Relaxed structures: CdZn3S3Se

A uniaxial stress strained CdZn3S3Se along [0001]. Positive strain is tensile. Indices refer to the conventional cell of the ordered crystal (R3m). On the cubic axes of the simpler crystal in which S and Se aren't told apart, [0001] is of the type <111>. The atoms and the rest of the lattice relaxed, so that the only stress is the imposed one.

CdZn3S3Se (R3m), -0.5% uniaxial strain along [0001], relaxed in PBEsol (VASP):
{"group": "R3m", "cell": {"a": 7.865, "c": 9.525}, "sites": [["Cd", "3a", 0, 0, 0.0074], ["S", "9b", 0.1751, 0.3502, 0.0864], ["Se", "3a", 0, 0, 0.7376], ["Zn", "9b", 0.0087, 0.5043, 0.9986]]}

CdZn3S3Se (R3m), -1% uniaxial strain along [0001], relaxed in PBEsol (VASP):
{"group": "R3m", "cell": {"a": 7.875, "c": 9.477}, "sites": [["Cd", "3a", 0, 0, 0.0081], ["S", "9b", 0.1751, 0.3503, 0.0859], ["Se", "3a", 0, 0, 0.7372], ["Zn", "9b", 0.0086, 0.5043, 0.999]]}

CdZn3S3Se (R3m), -1.5% uniaxial strain along [0001], relaxed in PBEsol (VASP):
{"group": "R3m", "cell": {"a": 7.886, "c": 9.429}, "sites": [["Cd", "3a", 0, 0, 0.0088], ["S", "9b", 0.1752, 0.3503, 0.0855], ["Se", "3a", 0, 0, 0.7369], ["Zn", "9b", 0.0086, 0.5043, 0.9993]]}

CdZn3S3Se (R3m), -1.5% uniaxial strain along [0001], other dimensions held, relaxed in PBEsol (VASP):
{"group": "R3m", "cell": {"a": 7.854, "c": 9.429}, "sites": [["Cd", "3a", 0, 0, 0.0086], ["S", "9b", 0.1752, 0.3504, 0.0857], ["Se", "3a", 0, 0, 0.7371], ["Zn", "9b", 0.0086, 0.5043, 0.999]]}
